Relaxed structures: Fe8Al

One point defect at a time was put into Fe8Al: Al-on-Fe antisite (next to 2 Al and 12 Fe); O interstitial; H interstitial. The perfect cell has 27 atoms. Its lattice was held, and the atoms relaxed.

Fe8Al (I4/mmm), spin-polarized, relaxed in r2SCAN:
{"group": "I4/mmm", "cell": {"a": 8.533, "c": 2.952}, "sites": [["Al", "2a", 0, 0, 0], ["Fe", "8h", 0.1705, 0.1705, 0.5], ["Fe", "8i", 0, 0.3329, 0]]}

A neutral Al-on-Fe antisite (next to 2 Al and 12 Fe) in Fe8Al (I4/mmm), 27-atom cell, spin-polarized, relaxed in r2SCAN:
{"group": "Fmm2", "cell": {"a": 8.857, "b": 12.068, "c": 12.068}, "sites": [["Al", "4a", 0, 0, 0.6692], ["Al", "4a", 0, 0, 0.9918], ["Al", "8d", 0.1678, 0, 0.1704], ["Fe", "4a", 0, 0, 0.337], ["Fe", "8c", 0, 0.1638, 0.8342], ["Fe", "8c", 0, 0.1647, 0.4992], ["Fe", "8c", 0, 0.1696, 0.1644], ["Fe", "8d", 0.1712, 0, 0.4986], ["Fe", "8d", 0.1733, 0, 0.8358], ["Fe", "16e", 0.1645, 0.1705, 0.6668], ["Fe", "16e", 0.1654, 0.167, 0.3321], ["Fe", "16e", 0.1688, 0.1684, 0.0003]]}

A neutral Al-on-Fe antisite (next to 2 Al and 12 Fe) in Fe8Al (I4/mmm), 27-atom cell, spin-polarized, relaxed in PBEsol:
{"group": "Fmm2", "cell": {"a": 8.429, "b": 11.867, "c": 11.867}, "sites": [["Al", "4a", 0, 0, 0.6667], ["Al", "4a", 0, 0, 0.9932], ["Al", "8d", 0.1712, 0, 0.1714], ["Fe", "4a", 0, 0, 0.3386], ["Fe", "8c", 0, 0.1652, 0.8336], ["Fe", "8c", 0, 0.1656, 0.5007], ["Fe", "8c", 0, 0.1688, 0.1648], ["Fe", "8d", 0.1689, 0, 0.4957], ["Fe", "8d", 0.1703, 0, 0.8359], ["Fe", "16e", 0.1656, 0.1715, 0.667], ["Fe", "16e", 0.1662, 0.1661, 0.332], ["Fe", "16e", 0.1693, 0.1687, 0.0003]]}

A neutral O interstitial in Fe8Al (I4/mmm), 27-atom cell, spin-polarized, relaxed in r2SCAN:
28
Lattice="-4.2667 -4.2667 -4.4286 -4.2667 4.2667 -4.4286 4.2667 -4.2667 -4.4286" pbc="T T T"
Fe -1.491 -6.981 -10.386
Fe -1.48 -4.266 -10.373
Al -4.266 -4.195 -10.354
Fe -7.099 -1.419 -10.296
Fe -4.265 -1.4 -10.303
Fe -1.436 -1.419 -10.296
Al -0.003 -8.068 -8.856
Fe -2.846 -5.68 -8.858
Fe -5.698 -2.806 -8.857
Fe -2.836 -2.807 -8.857
Al -4.267 -4.196 -7.361
Fe -7.1 -1.418 -7.42
Fe -4.265 -1.4 -7.411
Fe -1.436 -1.419 -7.416
Fe -1.49 -6.981 -7.328
Fe -1.48 -4.266 -7.342
Fe -2.775 -2.717 -5.956
Fe 0.001 -2.817 -5.912
Fe -2.787 0.001 -5.942
Fe -1.405 -4.196 -4.429
Fe 1.406 -4.195 -4.428
Fe -1.42 -1.414 -4.43
Fe -4.266 -1.332 -4.429
Fe -4.267 1.131 -4.428
O -4.267 2.988 -4.432
Fe 0 -2.816 -2.946
Fe -2.775 -2.714 -2.901
Fe -2.786 0.001 -2.914

A neutral O interstitial in Fe8Al (I4/mmm), 27-atom cell, spin-polarized, relaxed in PBEsol:
28
Lattice="-4.1955 -4.1955 -4.2145 -4.1955 4.1955 -4.2145 4.1955 -4.1955 -4.2145" pbc="T T T"
Fe -1.474 -6.878 -9.869
Fe -1.449 -4.193 -9.862
Al -4.195 -4.113 -9.829
Al -0.001 -7.959 -8.428
Fe -2.791 -5.585 -8.429
Fe -5.629 -2.725 -8.429
Fe -2.763 -2.725 -8.429
Fe -1.474 -6.878 -6.988
Fe -1.449 -4.193 -6.997
Al -4.196 -4.114 -7.029
Fe -6.989 -1.377 -7.047
Fe -4.195 -1.366 -7.042
Fe -1.403 -1.379 -7.045
Fe -2.722 -2.685 -5.653
Fe -2.792 -5.573 -5.598
Fe 0.001 -5.561 -5.601
Fe 2.792 -5.573 -5.598
Fe 0 -2.763 -5.614
Fe -2.747 0.002 -5.646
Fe -1.392 -4.13 -4.214
Fe 1.395 -4.131 -4.214
Fe -1.404 -1.39 -4.215
Fe -4.196 -1.348 -4.214
Fe -4.196 1.104 -4.215
O -4.194 2.87 -4.219
Fe 0 -2.763 -2.815
Fe -2.721 -2.682 -2.775
Fe -2.747 0.003 -2.782

A neutral H interstitial in Fe8Al (I4/mmm), 27-atom cell, spin-polarized, relaxed in r2SCAN:
{"group": "Imm2", "cell": {"a": 8.533, "b": 8.857, "c": 8.533}, "sites": [["Al", "2b", 0, 0.5, 0.9916], ["Al", "4d", 0, 0.1679, 0.993], ["Fe", "2b", 0, 0.5, 0.3267], ["Fe", "2b", 0, 0.5, 0.6614], ["Fe", "4c", 0.1671, 0, 0.4946], ["Fe", "4c", 0.1692, 0, 0.8237], ["Fe", "4c", 0.1743, 0, 0.1625], ["Fe", "4d", 0, 0.167, 0.6613], ["Fe", "4d", 0, 0.1765, 0.3296], ["Fe", "8e", 0.1675, 0.3343, 0.4941], ["Fe", "8e", 0.1705, 0.3354, 0.1629], ["Fe", "8e", 0.1708, 0.3337, 0.8226], ["H", "2a", 0, 0, 0.261]]}

A neutral H interstitial in Fe8Al (I4/mmm), 27-atom cell, spin-polarized, relaxed in PBEsol:
{"group": "Imm2", "cell": {"a": 8.391, "b": 8.429, "c": 8.391}, "sites": [["Al", "2b", 0, 0.5, 0.9939], ["Al", "4d", 0, 0.1673, 0.9937], ["Fe", "2b", 0, 0.5, 0.3253], ["Fe", "2b", 0, 0.5, 0.6634], ["Fe", "4c", 0.1692, 0, 0.4946], ["Fe", "4c", 0.1706, 0, 0.8235], ["Fe", "4c", 0.1772, 0, 0.1617], ["Fe", "4d", 0, 0.1665, 0.6631], ["Fe", "4d", 0, 0.1751, 0.3298], ["Fe", "8e", 0.1683, 0.3335, 0.4943], ["Fe", "8e", 0.1704, 0.3326, 0.8236], ["Fe", "8e", 0.1716, 0.334, 0.1646], ["H", "2a", 0, 0, 0.2435]]}
